Relaxed structures: CoGe

Films of CoGe with (001) faces were cut to different thicknesses. Each has the bulk's composition, and bare surfaces. The in-plane lattice was held at the bulk's, and all atoms relaxed.

The (001) surface of CoGe (P213), 6.8 Å film, relaxed in PBEsol (GPAW):
12
Lattice="4.5756 0 0 0 4.5756 0 0 0 18.5869" pbc="T T F"
Ge 0.671 0.846 6.575
Co 2.94 1.623 6.776
Ge 2.99 3.883 7.197
Co 0.652 3.03 7.544
Co 1.638 0.633 8.829
Ge 3.912 1.55 8.915
Ge 1.624 3.025 9.672
Co 3.926 3.943 9.758
Co 2.939 1.546 11.043
Ge 0.702 0.693 11.39
Co 0.652 2.953 11.81
Ge 2.959 3.73 12.012

The (001) surface of CoGe (P213), 9.1 Å film, relaxed in PBEsol (GPAW):
16
Lattice="4.5756 0 0 0 4.5756 0 0 0 20.87" pbc="T T F"
Ge 0.592 0.812 6.558
Co 2.856 1.584 6.765
Ge 2.92 3.844 7.184
Co 0.581 2.988 7.546
Co 1.573 0.619 8.805
Ge 3.826 1.526 8.891
Ge 1.573 3.006 9.675
Co 3.935 3.922 9.789
Co 2.929 1.635 11.081
Ge 0.715 0.719 11.195
Ge 3.037 3.814 11.979
Co 0.715 2.907 12.065
Co 1.707 0.7 13.324
Ge 3.944 1.556 13.686
Co 4.007 3.872 14.105
Ge 1.696 3.1 14.312
